Ti4Ru (I4/m)

Ti4Ru was built from Ti4Fe (I4/m) by replacing Fe by Ru.

We optimised the atoms and lattice with plane-wave r2SCAN in VASP, keeping the symmetry. For comparison we relaxed it with PBEsol (VASP) and the machine-learned potential SevenNet-0.

Computing times, on virtual CPUs of a shared Intel Xeon server
Method | k-points | One run
r2SCAN (VASP) | 13×13×13 | not given
r2SCAN (GPAW) | 13×13×13 | 13 min on 8 CPUs
PBEsol (VASP) | 13×13×13 | not given
r2SCAN-L (VASP) | 13×13×13 | not given
LAK (VASP) | 13×13×13 | not given
SevenNet-0 | n/a | under 1 s on 1 CPU
One run is the wall time to compute the 5-atom cell from scratch, at fixed geometry with those k-points, plus any analysis of its bands, orbitals and charges, which differs between methods.

The density of states is a broadened average over interpolated bands, and can be 20% or more from the value at the Fermi level itself. The k-mesh alone can make changes of about 3% in the density of states, so its trend here is hardly resolved.

Property | Method and value
Formation energy (eV/atom) | r2SCAN gives −0.345, PBEsol gives −0.317, SevenNet-0 gives −0.346
Volume per atom (Å³) | r2SCAN gives 16.05, PBEsol gives 15.48, SevenNet-0 gives 16.13
Bulk modulus (GPa) | SevenNet-0 gives 132
Density of states at E_F (states/eV per atom) | r2SCAN gives 1.26, PBEsol gives 1.32

It has no band gap in r2SCAN, and the states at the Fermi level are mainly Ti d.

At 0 K, SevenNet-0 finds no imaginary vibration in a supercell of 40 atoms.

The crystal is tetragonal (I4/m). Its primitive cell in POSCAR format:
Ti4Ru
1.0
-3.6043 3.6043 1.5444
3.6043 -3.6043 1.5444
3.6043 3.6043 -1.5444
Ti Ru
4 1
Direct
0.2183 0.4109 0.6293
0.7817 0.5891 0.3707
0.5891 0.2183 0.8074
0.4109 0.7817 0.1926
0 0 0